Relaxed structures: TiMo7

One point defect at a time was put into TiMo7: Mo vacancy (site 1 of 4); Mo vacancy (site 2 of 4). The perfect cell has 32 atoms. Its lattice was held, and the atoms relaxed.

TiMo7 (P2/m), relaxed in r2SCAN:
{"group": "P2/m", "cell": {"a": 2.744, "b": 8.883, "c": 5.21, "beta": 100.07}, "sites": [["Mo", "1c", 0, 0, 0.5], ["Mo", "1d", 0.5, 0, 0], ["Mo", "1f", 0, 0.5, 0.5], ["Mo", "4o", 0.244, 0.2489, 0.249], ["Ti", "1e", 0.5, 0.5, 0]]}

TiMo7 (P2/m), relaxed in PBEsol:
{"group": "P2/m", "cell": {"a": 2.718, "b": 8.823, "c": 5.181, "beta": 99.94}, "sites": [["Mo", "1c", 0, 0, 0.5], ["Mo", "1d", 0.5, 0, 0], ["Mo", "1f", 0, 0.5, 0.5], ["Mo", "4o", 0.2456, 0.2493, 0.2491], ["Ti", "1e", 0.5, 0.5, 0]]}

A neutral Mo vacancy (site 1 of 4) in TiMo7 (P2/m), 32-atom cell, relaxed in r2SCAN:
31
Lattice="-4.5746 0 -5.1315 6.4007 0 -5.1281 0 -8.8827 0" pbc="T T T"
Mo 2.27 -6.663 -8.98
Mo 1.374 -4.429 -7.688
Mo 4.115 -4.425 -7.687
Mo 1.376 -0.007 -7.7
Mo 4.097 -0.018 -7.708
Mo -2.278 -6.676 -6.399
Mo 0.478 -6.686 -6.418
Mo 3.228 -6.685 -6.398
Mo -2.27 -2.199 -6.409
Mo 0.492 -2.212 -6.443
Mo 3.21 -2.219 -6.441
Ti -3.239 -4.367 -5.083
Ti -0.47 -4.428 -5.138
Ti 2.279 -4.429 -5.132
Ti 5.002 -4.443 -5.134
Mo -3.212 -0.023 -5.121
Mo -0.462 -0.009 -5.12
Mo 2.284 -0.014 -5.137
Mo 5.056 -0.03 -5.111
Mo -1.393 -6.67 -3.863
Mo 1.354 -6.672 -3.851
Mo 4.096 -6.67 -3.85
Mo -1.394 -2.212 -3.863
Mo 4.126 -2.218 -3.852
Mo 1.36 -2.208 -3.847
Mo 3.202 -4.437 -2.566
Mo 0.458 -0.007 -2.56
Mo 3.206 -0.008 -2.574
Mo 0.464 -4.435 -2.546
Mo -0.446 -6.673 -1.284
Mo -0.444 -2.206 -1.269

A neutral Mo vacancy (site 1 of 4) in TiMo7 (P2/m), 32-atom cell, relaxed in PBEsol:
31
Lattice="-4.536 0 -5.1081 6.3367 0 -5.0959 0 -8.8235 0" pbc="T T T"
Mo 2.245 -6.617 -8.931
Mo -1.364 -4.406 -7.657
Mo 1.358 -0.01 -7.66
Mo 4.052 -0.015 -7.663
Mo 1.354 -4.399 -7.647
Mo 4.07 -4.397 -7.644
Mo -2.264 -6.631 -6.368
Mo 0.464 -6.638 -6.385
Mo 3.189 -6.635 -6.363
Mo -2.259 -2.189 -6.376
Mo 0.477 -2.201 -6.407
Mo 3.172 -2.205 -6.405
Ti -0.468 -4.4 -5.109
Ti 2.254 -4.4 -5.104
Ti 4.954 -4.411 -5.1
Ti -3.211 -4.341 -5.063
Mo -3.187 -0.025 -5.095
Mo -0.462 -0.011 -5.093
Mo 2.258 -0.013 -5.108
Mo 5.003 -0.025 -5.082
Mo -1.379 -6.623 -3.841
Mo 1.343 -6.625 -3.828
Mo 4.059 -6.624 -3.827
Mo -1.383 -2.2 -3.842
Mo 1.349 -2.196 -3.825
Mo 4.09 -2.204 -3.829
Mo 3.176 -0.009 -2.557
Mo 0.457 -4.407 -2.532
Mo 0.452 -0.006 -2.545
Mo -0.445 -6.624 -1.276
Mo -0.448 -2.192 -1.266

A neutral Mo vacancy (site 2 of 4) in TiMo7 (P2/m), 32-atom cell, relaxed in r2SCAN:
{"group": "P2/m", "cell": {"a": 6.875, "b": 8.883, "c": 8.202, "beta": 93.02}, "sites": [["Mo", "1c", 0, 0, 0.5], ["Mo", "2m", 0.1244, 0, 0.8748], ["Mo", "2m", 0.2508, 0, 0.2497], ["Mo", "2m", 0.3752, 0, 0.6264], ["Mo", "2n", 0.1227, 0.5, 0.8749], ["Mo", "2n", 0.3743, 0.5, 0.626], ["Mo", "4o", 0.0622, 0.2491, 0.6892], ["Mo", "4o", 0.1929, 0.246, 0.0612], ["Mo", "4o", 0.3104, 0.2481, 0.4381], ["Mo", "4o", 0.4405, 0.2457, 0.8147], ["Ti", "1e", 0.5, 0.5, 0], ["Ti", "1f", 0, 0.5, 0.5], ["Ti", "2n", 0.2523, 0.5, 0.2495]]}

A neutral Mo vacancy (site 2 of 4) in TiMo7 (P2/m), 32-atom cell, relaxed in PBEsol:
{"group": "P2/m", "cell": {"a": 6.831, "b": 8.823, "c": 8.132, "beta": 92.8}, "sites": [["Mo", "1c", 0, 0, 0.5], ["Mo", "2m", 0.1245, 0, 0.8751], ["Mo", "2m", 0.2508, 0, 0.2492], ["Mo", "2m", 0.3753, 0, 0.6264], ["Mo", "2n", 0.1231, 0.5, 0.875], ["Mo", "2n", 0.3747, 0.5, 0.6261], ["Mo", "4o", 0.0628, 0.2493, 0.6888], ["Mo", "4o", 0.1922, 0.2467, 0.0615], ["Mo", "4o", 0.311, 0.2482, 0.4376], ["Mo", "4o", 0.44, 0.2457, 0.8149], ["Ti", "1e", 0.5, 0.5, 0], ["Ti", "1f", 0, 0.5, 0.5], ["Ti", "2n", 0.2519, 0.5, 0.2494]]}
